Relaxed structures: Ga5AlAs6

In Ga5AlAs6, one Ga atom in 20 (site 3 of 5) was replaced by Si, Zn or In. All runs used one cell of 48 atoms, in which the atoms and the lattice relaxed.

Si substituting for Ga (site 3 of 5) in Ga5AlAs6 (P3m1), 1 in 20, relaxed in PBEsol (GPAW):
{"group": "P3m1", "cell": {"a": 8.065, "c": 19.689}, "sites": [["Al", "1b", "1/3", "2/3", 0.3345], ["Al", "3d", 0.3332, 0.1666, 0.3334], ["As", "1a", 0, 0, 0.042], ["As", "1a", 0, 0, 0.5448], ["As", "1b", "1/3", "2/3", 0.2092], ["As", "1b", "1/3", "2/3", 0.7093], ["As", "1c", "2/3", "1/3", 0.3738], ["As", "1c", "2/3", "1/3", 0.872], ["As", "3d", 0.1659, 0.3319, 0.3751], ["As", "3d", 0.1668, 0.3336, 0.8756], ["As", "3d", 0.3275, 0.1638, 0.7068], ["As", "3d", 0.3332, 0.1666, 0.2087], ["As", "3d", 0.5004, 0.0008, 0.5411], ["As", "3d", 0.5005, 0.001, 0.0415], ["Ga", "1a", 0, 0, 0.1671], ["Ga", "1b", "1/3", "2/3", 0.8346], ["Ga", "1c", "2/3", "1/3", 0.4988], ["Ga", "1c", "2/3", "1/3", 0.9985], ["Ga", "3d", 0.005, 0.5025, 0.6652], ["Ga", "3d", 0.1666, 0.3332, 0.001], ["Ga", "3d", 0.1675, 0.3351, 0.5006], ["Ga", "3d", 0.3295, 0.1648, 0.8337], ["Ga", "3d", 0.5001, 0.0002, 0.167], ["Si", "1a", 0, 0, 0.6666]]}

Zn substituting for Ga (site 3 of 5) in Ga5AlAs6 (P3m1), 1 in 20, spin-polarized, relaxed in PBEsol (GPAW):
{"group": "P3m1", "cell": {"a": 8.041, "c": 19.681}, "sites": [["Al", "1b", "1/3", "2/3", 0.3335], ["Al", "3d", 0.3333, 0.1667, 0.3339], ["As", "1a", 0, 0, 0.0416], ["As", "1a", 0, 0, 0.5434], ["As", "1b", "1/3", "2/3", 0.2084], ["As", "1b", "1/3", "2/3", 0.7077], ["As", "1c", "2/3", "1/3", 0.375], ["As", "1c", "2/3", "1/3", 0.8758], ["As", "3d", 0.0003, 0.5002, 0.0416], ["As", "3d", 0.0009, 0.5004, 0.5422], ["As", "3d", 0.1664, 0.3328, 0.8746], ["As", "3d", 0.167, 0.3339, 0.3745], ["As", "3d", 0.3279, 0.1639, 0.708], ["As", "3d", 0.3334, 0.1667, 0.2086], ["Ga", "1a", 0, 0, 0.1666], ["Ga", "1b", "1/3", "2/3", 0.8326], ["Ga", "1c", "2/3", "1/3", 0.0004], ["Ga", "1c", "2/3", "1/3", 0.5008], ["Ga", "3d", 0.0001, 0.5, 0.1666], ["Ga", "3d", 0.1651, 0.3301, 0.5001], ["Ga", "3d", 0.1666, 0.3333, 0.9996], ["Ga", "3d", 0.335, 0.1675, 0.832], ["Ga", "3d", 0.5022, 0.0043, 0.6678], ["Zn", "1a", 0, 0, 0.666]]}

In substituting for Ga (site 3 of 5) in Ga5AlAs6 (P3m1), 1 in 20, relaxed in PBEsol (GPAW):
{"group": "P3m1", "cell": {"a": 8.075, "c": 19.733}, "sites": [["Al", "1b", "1/3", "2/3", 0.3318], ["Al", "3d", 0.3336, 0.1668, 0.3333], ["As", "1a", 0, 0, 0.0417], ["As", "1a", 0, 0, 0.5347], ["As", "1b", "1/3", "2/3", 0.2077], ["As", "1b", "1/3", "2/3", 0.7084], ["As", "1c", "2/3", "1/3", 0.3744], ["As", "1c", "2/3", "1/3", 0.878], ["As", "3d", 0.0001, 0.5, 0.5415], ["As", "3d", 0.0006, 0.5003, 0.0421], ["As", "3d", 0.1668, 0.3336, 0.8753], ["As", "3d", 0.1674, 0.3349, 0.373], ["As", "3d", 0.3335, 0.1667, 0.2084], ["As", "3d", 0.3459, 0.1729, 0.7108], ["Ga", "1a", 0, 0, 0.1667], ["Ga", "1b", "1/3", "2/3", 0.8336], ["Ga", "1c", "2/3", "1/3", 0.0022], ["Ga", "1c", "2/3", "1/3", 0.4998], ["Ga", "3d", 0.1667, 0.3334, 0.0004], ["Ga", "3d", 0.1681, 0.3361, 0.4981], ["Ga", "3d", 0.3357, 0.1679, 0.8353], ["Ga", "3d", 0.5, 0, 0.1667], ["Ga", "3d", 0.5, 0, 0.6668], ["In", "1a", 0, 0, 0.6661]]}
